Crystal record: Rb2KCl3 (P-3m1)

Rb2KCl3 was derived from Rb2KBr3 (P-3m1) by replacing Br by Cl.

HSE06: hybrid DFT (VASP), gave the structure
r2SCAN: meta-GGA DFT (VASP), relaxed for itself
PET-MAD-S 1.6: machine-learned potential, relaxed for itself
r2SCAN+D3(BJ): meta-GGA DFT (GPAW), at the HSE06 geometry

Computing times, on virtual CPUs of a shared Intel Xeon server
Method | k-points | One run
HSE06 (VASP) | 5×5×2 | not given
r2SCAN (VASP) | 6×6×2 | not given
r2SCAN+D3(BJ) (GPAW) | 6×6×2 | 90 s on 2 CPUs
DD-RSH-CAM (VASP) | 3×3×1 | not given
HSE06+BSE (VASP) | 6×6×2 | not given
PET-MAD-S 1.6 | n/a | under 1 s on 1 CPU
One run is the wall time to compute the 6-atom cell from scratch, at fixed geometry with those k-points, plus any analysis of its bands, orbitals and charges, which differs between methods. One run of DD-RSH-CAM (VASP) leaves out the run for its permittivity. Semilocal runs correct the energies, forces and stresses of HSE06 (VASP) for a coarse k-mesh, and a single run's time leaves them out. The time of a method with +BSE in its name includes its semilocal bands and screening, but not the run whose gap it borrows.

The crystal is trigonal (P-3m1). Its primitive cell in extended XYZ format, in Å:
6
Lattice="4.6322 0 0 -2.3161 4.0116 0 0 0 11.3634" pbc="T T T"
K 0 0 0
Cl 0 0 5.682
Cl 0 2.674 9.588
Cl 2.316 1.337 1.776
Rb 0 2.674 3.729
Rb 2.316 1.337 7.634

K has 6 Cl at 3.21 Å; Rb has 6 Cl at 3.31 Å.

At 0 K, PBEsol in the program VASP finds no imaginary vibration at the zone centre.

Property | Method and value
Band gap (eV) | HSE06 gives 6.25, r2SCAN gives 5.62, r2SCAN+D3(BJ) gives 5.55
Formation energy (eV/atom) | HSE06 gives −2.054, r2SCAN gives −2.215, PET-MAD-S 1.6 gives −2.247
Volume per atom (Å³) | HSE06 gives 35.19, r2SCAN gives 34.38, PET-MAD-S 1.6 gives 34.40
Bulk modulus (GPa) | PET-MAD-S 1.6 gives 17
Harmonic-mean electron mass (m_e) | r2SCAN gives 0.440
Harmonic-mean hole mass (m_e) | r2SCAN gives 1.83
Shear modulus (GPa) | PET-MAD-S 1.6 gives 10

In HSE06 the gap is direct; the valence edge is mainly Cl p; the conduction edge is mainly Cl s and Rb s. The hybrid DD-RSH-CAM in the program VASP disagrees on the band gap, giving 8.71 eV. Excitons were added by the Bethe-Salpeter equation (HSE06+BSE, in VASP), on PBEsol bands moved rigidly to the gap of HSE06. In tests, such excitons' binding energies lay up to 35% above those of published calculations. The ions are held still. In a polar crystal their screening weakens the real binding, at times severalfold if it is well under 1 eV. The equation's k-mesh and limited bands can put its refractive index 5% off, or 10% near the absorption edge. HSE06's gap is often 1 to 3 eV too narrow in a wide-gap crystal, and about 1 eV in a thin film, which puts the excitons too low by as much, and an index up to 15% too high. In HSE06+BSE, the lowest direct exciton's binding energy is 1.13 eV, the lowest bright exciton's energy is 5.12 eV and the mean refractive index at 589 nm is 1.69. The binding energy counts from the smallest direct gap, and that exciton is bright.